Crystal record: BaRuNiO6 (P312)

BaRuNiO6 was derived from BaRuPtO6 (P312) by replacing Pt by Ni.

Our DFT code relaxed the cell in r2SCAN, with our DFT code's soft PAW datasets, plane waves to 500 eV, Gaussian smearing of 0.1 eV. A copy was also relaxed with the hybrid HSE06 (our DFT code), PBEsol (our DFT code) and the machine-learned potential MACE-MPA-0.

Computing times, on virtual CPUs of a shared Intel Xeon server
Method | k-points | One run
r2SCAN (our DFT code) | 7×7×5 | 77 s on 1 CPU
PBEsol (our DFT code) | 7×7×5 | 51 s on 1 CPU
r2SCAN+SOC (VASP) | 7×7×5 | not given
LAK (VASP) | 7×7×5 | not given
HSE06 (our DFT code) | 7×7×5 | 66 s on 4 CPUs
MACE-MPA-0 | n/a | under 1 s on 1 CPU
PBEsol+DMFT (w2dynamics) | 8×8×6 | not given
One run is the wall time to compute the 9-atom cell from scratch, at fixed geometry with those k-points, plus any analysis of its bands, orbitals and charges, which differs between methods. DMFT's k-points and times are for primitive cells, which can have fewer atoms, and one run covers its bands and all the iterations of its loop.

The properties listed below are for a state with no moment on Ni.

The crystal is trigonal (P312). Its primitive cell in extended XYZ format, in Å:
9
Lattice="5.0676 0 0 -2.5338 4.3887 0 0 0 5.6108" pbc="T T T"
O -0.488 4.362 1.736
O -0.999 1.785 1.736
O 1.488 2.631 1.736
O -1.488 2.631 3.875
O 0.488 4.362 3.875
O 0.999 1.785 3.875
Ru 2.534 1.463 2.805
Ba 0 0 0
Ni 0 2.926 2.805

Property | Method and value
Band gap (eV) | r2SCAN gives 0.29, HSE06 gives 1.45, PBEsol gives 0.10
Formation energy (eV/atom) | r2SCAN gives −1.460, HSE06 gives −1.230, PBEsol gives −1.372
Volume per atom (Å³) | r2SCAN gives 13.87, HSE06 gives 13.76, PBEsol gives 13.65, MACE-MPA-0 gives 15.13
Bulk modulus (GPa) | HSE06 gives 101
Shear modulus (GPa) | HSE06 gives 41
Debye temperature from elasticity (K) | HSE06 gives 387
Highest phonon at Γ (cm⁻¹) | r2SCAN gives 711, HSE06 gives 742, PBEsol gives 696, MACE-MPA-0 gives 625

Dynamical mean-field theory (PBEsol+DMFT in w2dynamics; U = 8.9 eV and J = 0.93 eV on Ni d; U = 4.8 eV and J = 0.62 eV on Ru d; a static U of 8 eV on O p) describes the paramagnet at 600 K. Such results depend on U and J, and some true Mott insulators stay metals. The paramagnet is a bad metal, in which d electrons of Ru scatter too strongly to form quasiparticles, so it has no mass enhancement. It has unscreened d moments of up to 1.1 μB.

At 0 K, r2SCAN finds no imaginary vibration at the zone centre, though MACE-MPA-0 finds it unstable, with imaginary vibration at the zone centre (down to 81i cm⁻¹).